Relaxed structures: NbWSe4

In NbWSe4, one W atom in 4 was replaced by Fe or Mo. All runs used one cell of 24 atoms, in which the atoms and the lattice relaxed.

Fe substituting for W in NbWSe4 (P-6m2), 1 in 4, spin-polarized, relaxed in rVV10:
{"group": "P-6m2", "cell": {"a": 6.87, "c": 12.899}, "sites": [["Fe", "1a", 0, 0, 0], ["Nb", "1f", "2/3", "1/3", 0.5], ["Nb", "3k", 0.17, 0.3401, 0.5], ["Se", "2g", 0, 0, 0.3697], ["Se", "2i", "2/3", "1/3", 0.1299], ["Se", "6n", 0.1623, 0.3247, 0.1248], ["Se", "6n", 0.5003, 0.0006, 0.366], ["W", "3j", 0.5011, 0.0022, 0]]}

Mo substituting for W in NbWSe4 (P-6m2), 1 in 4, relaxed in rVV10:
{"group": "P-6m2", "cell": {"a": 6.857, "c": 13.045}, "sites": [["Mo", "1a", 0, 0, 0], ["Nb", "1f", "2/3", "1/3", 0.5], ["Nb", "3k", 0.1667, 0.3335, 0.5], ["Se", "2g", 0, 0, 0.3681], ["Se", "2i", "2/3", "1/3", 0.1274], ["Se", "6n", 0, 0.5, 0.3681], ["Se", "6n", 0.1668, 0.3337, 0.1278], ["W", "3j", 0.0014, 0.5007, 0]]}
